SbIn3O6 (P21/m)

This crystal was built from BiIn3S6 (P21/m) by replacing Bi by Sb, then replacing S by O.

How was it computed?
The geometry is from r2SCAN (VASP, 520 eV cutoff) under symmetry constraints. Single-point runs followed with the hybrid HSE06 (VASP).

Computing times, on virtual CPUs of a shared Intel Xeon server
Method | k-points | One run
r2SCAN (VASP) | 3×7×3 | 4.7 min on 4 CPUs
mBJ (VASP) | 3×7×3 | 4.3 min on 4 CPUs
TASK (VASP) | 3×7×3 | 31 min on 2 CPUs
HSEsol (VASP) | 2×4×1 | 4.5 min on 16 CPUs
HSE06 (VASP) | 2×4×1 | 4.3 min on 16 CPUs
One run is the wall time to compute the 20-atom cell from scratch, at fixed geometry with those k-points, plus any analysis of its bands, orbitals and charges, which differs between methods.

The cell's proportions changed by 24% as it relaxed. A machine-learned potential finds that this structure, once disturbed, distorts and gains at least 50 meV per atom. Spin-orbit coupling is left out of the properties listed below, though the crystal holds Sb.

Where are the atoms?
data_SbIn3O6
_symmetry_space_group_name_H-M 'P21/m'
_symmetry_Int_Tables_number 11
_cell_length_a 8.917
_cell_length_b 3.361
_cell_length_c 9.047
_cell_angle_alpha 90
_cell_angle_beta 106.05
_cell_angle_gamma 90
loop_
_atom_site_label
_atom_site_fract_x
_atom_site_fract_y
_atom_site_fract_z
O1 0.2907 0.25 0.2391
O2 0.0329 0.25 0.891
O3 0.7707 0.25 0.2412
O4 0.0827 0.25 0.421
O5 0.4067 0.75 0.0517
O6 0.4614 0.25 0.6251
In1 0.5248 0.25 0.1836
In2 0.0779 0.25 0.6564
In3 0.8357 0.25 0.0042
Sb1 0.317 0.75 0.3962

What does the calculation predict?
Band gap (eV): r2SCAN gives 1.28, HSE06 gives 1.93
Formation energy (eV/atom): r2SCAN gives −1.623
Volume per atom (Å³): r2SCAN gives 13.03
Harmonic-mean electron mass (m_e): r2SCAN gives 0.465

In r2SCAN the gap is indirect; the valence edge is mainly O p; the conduction edge is mainly O p, In s and Sb p.

What is known of its stability?
At 0 K, the machine-learned potential SevenNet-l3i5+D3(BJ) finds it unstable, with imaginary vibration at the zone centre (down to 100i cm⁻¹).